Relaxed structures: TaRu

Biaxial strain was applied to TaRu in the (110) plane. Positive strain is tensile. The atoms and the rest of the lattice relaxed, so that the only stress is the imposed one.

TaRu (P4/mmm), -1% biaxial strain in the (110) plane, relaxed in PBEsol (Quantum ESPRESSO):
{"group": "Cmmm", "cell": {"a": 4.228, "b": 4.327, "c": 3.356}, "sites": [["Ru", "2a", 0, 0, 0], ["Ta", "2c", 0, 0.5, 0.5]]}

TaRu (P4/mmm), +1% biaxial strain in the (110) plane, relaxed in PBEsol (Quantum ESPRESSO):
{"group": "Cmmm", "cell": {"a": 4.22, "b": 4.314, "c": 3.424}, "sites": [["Ru", "2a", 0, 0, 0], ["Ta", "2c", 0, 0.5, 0.5]]}

TaRu (P4/mmm), +2% biaxial strain in the (110) plane, relaxed in PBEsol (Quantum ESPRESSO):
{"group": "Cmmm", "cell": {"a": 4.168, "b": 4.357, "c": 3.458}, "sites": [["Ru", "2a", 0, 0, 0], ["Ta", "2c", 0, 0.5, 0.5]]}

TaRu (P4/mmm), +2% biaxial strain in the (110) plane, other dimensions held, relaxed in PBEsol (Quantum ESPRESSO):
{"group": "Cmmm", "cell": {"a": 4.271, "b": 4.357, "c": 3.458}, "sites": [["Ru", "2a", 0, 0, 0], ["Ta", "2c", 0, 0.5, 0.5]]}
